Trigonal Pt2Cu2Mn from first principles

Pt2Cu2Mn was built from Pt2Cu2Al (R-3m; itself made from Cu by substitution) by replacing Al by Mn.

r2SCAN: meta-GGA DFT (our DFT code), gave the structure
HISS: hybrid DFT (our DFT code), relaxed for itself
PBEsol: plane-wave DFT (our DFT code), relaxed for itself
PET-OMat-S: machine-learned potential, relaxed for itself

Computing times, on virtual CPUs of a shared AMD EPYC server
Method | k-points | One run
r2SCAN (our DFT code) | 16×16×16 | 3.1 min on 2 CPUs
PBEsol (our DFT code) | 16×16×16 | 1.9 min on 2 CPUs
mBEEF (VASP) | 16×16×16 | not given
r2SCAN+rVV10 (our DFT code) | 16×16×16 | 1.7 min on 2 CPUs
HISS (our DFT code) | 13×13×13 | 2.1 min on 16 CPUs
PET-OMat-S | n/a | under 1 s on 1 CPU
PBEsol+DMFT (w2dynamics) | 14×14×14 | not given
One run is the wall time to compute the 5-atom cell from scratch, at fixed geometry with those k-points, plus any analysis of its bands, orbitals and charges, which differs between methods. DMFT's k-points and times are for primitive cells, which can have fewer atoms, and one run covers its bands and all the iterations of its loop.

r2SCAN tends to overstate a metal's moments. The formation energy's elemental references include antiferromagnetic fcc Mn. HISS tends to make a metal's bands too wide and its moments too large, so a GGA is often nearer to measurement. HISS is a doubly range-separated hybrid on PBE, with exact exchange only at middle range. The density of states is a broadened average over interpolated bands, and can be 20% or more from the value at the Fermi level itself. Bulk Pt2Cu2Mn was computed with parallel spins. At its relaxed geometry under PBEsol, the lower of two antiparallel starts ends about 200 meV per magnetic atom lower, so the moment, gap and stability given are not the ground state's.

{"space_group": "R-3m (No. 166, hexagonal axes)", "abc_angstrom": [2.726, 2.726, 32.275], "angles": [90, 90, 120], "sites": [["Mn", "3b", 0, 0, 0.5], ["Cu", "6c", 0, 0, 0.1034], ["Pt", "6c", 0, 0, 0.2957]]}

At 0 K, PBEsol finds no imaginary vibration at the zone centre.

Property | r2SCAN | HISS | PBEsol | PET-OMat-S
Formation energy (eV/atom) | −0.048 | n/a | 0.074 | 0.019
Spin moment per atom (μB) | 0.81 | 0.92 | 0.72 | n/a
Volume per atom (Å³) | 13.85 | 14.17 | 13.39 | 13.97
Bulk modulus (GPa) | 183 | n/a | 187 | 160
Density of states at E_F (states/eV per atom) | 0.56 | 0.45 | 0.78 | n/a
Shear modulus (GPa) | 69 | n/a | 75 | 69
Debye temperature from elasticity (K) | 313 | n/a | 324 | 311
Highest phonon at Γ (cm⁻¹) | n/a | n/a | 273 | 259

It has no band gap in r2SCAN. It has none in HISS either. Dynamical mean-field theory (PBEsol+DMFT in w2dynamics; U = 6 eV and J = 0.76 eV on Mn d) describes the paramagnet at 600 K. Such results depend on U and J. The paramagnet is a metal whose carriers scatter strongly off the large moments of Mn, so no mass enhancement is given. It has unscreened d moments of up to 3.7 μB.